Relaxed structures: Ru2PtNi

Biaxial strain was applied to Ru2PtNi in the (0001) plane. Positive strain is tensile. The atoms and the rest of the lattice relaxed, so that the only stress is the imposed one.

Ru2PtNi (P3m1), relaxed in r2SCAN (VASP):
{"group": "P3m1", "cell": {"a": 2.709, "c": 8.436}, "sites": [["Ni", "1a", 0, 0, 0.3851], ["Pt", "1c", "2/3", "1/3", 0.1334], ["Ru", "1a", 0, 0, 0.862], ["Ru", "1c", "2/3", "1/3", 0.6196]]}

Ru2PtNi (P3m1), relaxed in SCAN (VASP):
{"group": "P3m1", "cell": {"a": 2.686, "c": 8.384}, "sites": [["Ni", "1a", 0, 0, 0.384], ["Pt", "1c", "2/3", "1/3", 0.1332], ["Ru", "1a", 0, 0, 0.8632], ["Ru", "1c", "2/3", "1/3", 0.6197]]}

Ru2PtNi (P3m1), relaxed in optB88-vdW (CP2K):
{"group": "P3m1", "cell": {"a": 2.733, "c": 8.513}, "sites": [["Ni", "1a", 0, 0, 0.3847], ["Pt", "1c", "2/3", "1/3", 0.1326], ["Ru", "1a", 0, 0, 0.8624], ["Ru", "1c", "2/3", "1/3", 0.6203]]}

Ru2PtNi (P3m1), -0.5% biaxial strain in the (0001) plane, relaxed in r2SCAN (VASP):
{"group": "P3m1", "cell": {"a": 2.695, "c": 8.471}, "sites": [["Ni", "1a", 0, 0, 0.3852], ["Pt", "1c", "2/3", "1/3", 0.1333], ["Ru", "1a", 0, 0, 0.8619], ["Ru", "1c", "2/3", "1/3", 0.6196]]}

Ru2PtNi (P3m1), -0.5% biaxial strain in the (0001) plane, relaxed in PBEsol (VASP):
{"group": "P3m1", "cell": {"a": 2.677, "c": 8.438}, "sites": [["Ni", "1a", 0, 0, 0.3845], ["Pt", "1c", "2/3", "1/3", 0.1324], ["Ru", "1a", 0, 0, 0.8629], ["Ru", "1c", "2/3", "1/3", 0.6202]]}

Ru2PtNi (P3m1), -0.5% biaxial strain in the (0001) plane, relaxed in optB88-vdW (CP2K):
{"group": "P3m1", "cell": {"a": 2.719, "c": 8.548}, "sites": [["Ni", "1a", 0, 0, 0.3847], ["Pt", "1c", "2/3", "1/3", 0.1326], ["Ru", "1a", 0, 0, 0.8623], ["Ru", "1c", "2/3", "1/3", 0.6204]]}

Ru2PtNi (P3m1), -1% biaxial strain in the (0001) plane, relaxed in r2SCAN (VASP):
{"group": "P3m1", "cell": {"a": 2.682, "c": 8.507}, "sites": [["Ni", "1a", 0, 0, 0.3852], ["Pt", "1c", "2/3", "1/3", 0.1333], ["Ru", "1a", 0, 0, 0.8618], ["Ru", "1c", "2/3", "1/3", 0.6197]]}

Ru2PtNi (P3m1), -1% biaxial strain in the (0001) plane, relaxed in PBEsol (VASP):
{"group": "P3m1", "cell": {"a": 2.663, "c": 8.472}, "sites": [["Ni", "1a", 0, 0, 0.3846], ["Pt", "1c", "2/3", "1/3", 0.1323], ["Ru", "1a", 0, 0, 0.8628], ["Ru", "1c", "2/3", "1/3", 0.6203]]}

Ru2PtNi (P3m1), -1% biaxial strain in the (0001) plane, relaxed in optB88-vdW (CP2K):
{"group": "P3m1", "cell": {"a": 2.705, "c": 8.583}, "sites": [["Ni", "1a", 0, 0, 0.3848], ["Pt", "1c", "2/3", "1/3", 0.1325], ["Ru", "1a", 0, 0, 0.8622], ["Ru", "1c", "2/3", "1/3", 0.6205]]}

Ru2PtNi (P3m1), -1.5% biaxial strain in the (0001) plane, relaxed in r2SCAN (VASP):
{"group": "P3m1", "cell": {"a": 2.668, "c": 8.542}, "sites": [["Ni", "1a", 0, 0, 0.3853], ["Pt", "1c", "2/3", "1/3", 0.1332], ["Ru", "1a", 0, 0, 0.8617], ["Ru", "1c", "2/3", "1/3", 0.6198]]}

Ru2PtNi (P3m1), -1.5% biaxial strain in the (0001) plane, relaxed in PBEsol (VASP):
{"group": "P3m1", "cell": {"a": 2.65, "c": 8.506}, "sites": [["Ni", "1a", 0, 0, 0.3847], ["Pt", "1c", "2/3", "1/3", 0.1323], ["Ru", "1a", 0, 0, 0.8627], ["Ru", "1c", "2/3", "1/3", 0.6203]]}

Ru2PtNi (P3m1), -1.5% biaxial strain in the (0001) plane, relaxed in SCAN (VASP):
{"group": "P3m1", "cell": {"a": 2.646, "c": 8.49}, "sites": [["Ni", "1a", 0, 0, 0.3841], ["Pt", "1c", "2/3", "1/3", 0.1332], ["Ru", "1a", 0, 0, 0.8629], ["Ru", "1c", "2/3", "1/3", 0.6198]]}

Ru2PtNi (P3m1), -1.5% biaxial strain in the (0001) plane, relaxed in optB88-vdW (CP2K):
{"group": "P3m1", "cell": {"a": 2.692, "c": 8.618}, "sites": [["Ni", "1a", 0, 0, 0.3848], ["Pt", "1c", "2/3", "1/3", 0.1325], ["Ru", "1a", 0, 0, 0.8621], ["Ru", "1c", "2/3", "1/3", 0.6206]]}

Ru2PtNi (P3m1), -1.5% biaxial strain in the (0001) plane, other dimensions held, relaxed in r2SCAN (VASP):
{"group": "P3m1", "cell": {"a": 2.668, "c": 8.436}, "sites": [["Ni", "1a", 0, 0, 0.3848], ["Pt", "1c", "2/3", "1/3", 0.1336], ["Ru", "1a", 0, 0, 0.8625], ["Ru", "1c", "2/3", "1/3", 0.6191]]}

Ru2PtNi (P3m1), -1.5% biaxial strain in the (0001) plane, other dimensions held, relaxed in PBEsol (VASP):
{"group": "P3m1", "cell": {"a": 2.65, "c": 8.404}, "sites": [["Ni", "1a", 0, 0, 0.3842], ["Pt", "1c", "2/3", "1/3", 0.1328], ["Ru", "1a", 0, 0, 0.8634], ["Ru", "1c", "2/3", "1/3", 0.6197]]}

Ru2PtNi (P3m1), -1.5% biaxial strain in the (0001) plane, other dimensions held, relaxed in optB88-vdW (CP2K):
{"group": "P3m1", "cell": {"a": 2.692, "c": 8.513}, "sites": [["Ni", "1a", 0, 0, 0.3844], ["Pt", "1c", "2/3", "1/3", 0.1329], ["Ru", "1a", 0, 0, 0.8627], ["Ru", "1c", "2/3", "1/3", 0.6199]]}
